Crystal record: NiGeSe2 (P4/nmm)

This crystal was modelled from SnGeO2 (C2/m; itself made from SnO by substitution) by replacing Sn by Ni, then replacing O by Se.

How was it computed?
We optimised the atoms and lattice with plane-wave r2SCAN+rVV10 in VASP, keeping the symmetry. We then ran the hybrid HSE06 (VASP) on the result. For comparison we relaxed it with rev-vdW-DF2 (VASP).

Computing times, on virtual CPUs of a shared Intel Xeon server
Method | k-points | One run
r2SCAN+rVV10 (VASP) | 9×9×4 | not given
rev-vdW-DF2 (VASP) | 9×9×4 | not given
HSE06 (VASP) | 8×8×4 | not given
PBEsol+DMFT (w2dynamics) | 8×8×4 | 8.1 min on 8 CPUs
One run is the wall time to compute the 8-atom cell from scratch, at fixed geometry with those k-points, plus any analysis of its bands, orbitals and charges, which differs between methods. HSE06 (VASP) takes its exact exchange from every second k-point along each axis. DMFT's k-points and times are for primitive cells, which can have fewer atoms, and one run covers its bands and all the iterations of its loop.

A machine-learned potential finds that this structure, once disturbed, distorts and gains at least 134 meV per atom. The properties listed below are for a state with no moment on Ni. HSE06 tends to make a metal's bands too wide and its moments too large, so a GGA is often nearer to measurement. The density of states is a broadened average over interpolated bands, and can be 20% or more from the value at the Fermi level itself.

What does the calculation predict?
Property | Method and value
Formation energy (eV/atom) | r2SCAN+rVV10 gives 0.028, rev-vdW-DF2 gives 0.012
Volume per atom (Å³) | r2SCAN+rVV10 gives 21.10, rev-vdW-DF2 gives 20.96
Density of states at E_F (states/eV per atom) | r2SCAN+rVV10 gives 0.32, HSE06 gives 0.11, rev-vdW-DF2 gives 0.40

It has no band gap in r2SCAN+rVV10, and the states at the Fermi level are mainly Ni d and Se p. It has none in HSE06 either. Local-orbital LDA in the program SIESTA disagrees on the volume per atom, giving 19.47 Å³. Dynamical mean-field theory (PBEsol+DMFT in w2dynamics; U = 8.9 eV and J = 0.93 eV on Ni d; a static U of 3 eV on Se p) describes the paramagnet at 600 K. Such results depend on U and J, and some true Mott insulators stay metals. The paramagnet is a Fermi liquid. It has a mass enhancement of 1.2 and no large unscreened d moment.

What is known of its stability?
In r2SCAN+rVV10 it is unstable against its elements.

Where are the atoms?
The crystal is tetragonal (P4/nmm). Its primitive cell in extended XYZ format, in Å:
8
Lattice="3.1891 -3.1891 0 3.1891 3.1891 0 -0.0001 0 8.2969" pbc="T T T"
Se 3.189 -1.595 2.262
Se 3.189 1.595 6.035
Se 3.189 -1.595 6.035
Se 3.189 1.595 2.262
Ge 4.784 0 7.434
Ge 1.595 0 0.863
Ni 4.784 0 2.856
Ni 1.595 0 5.441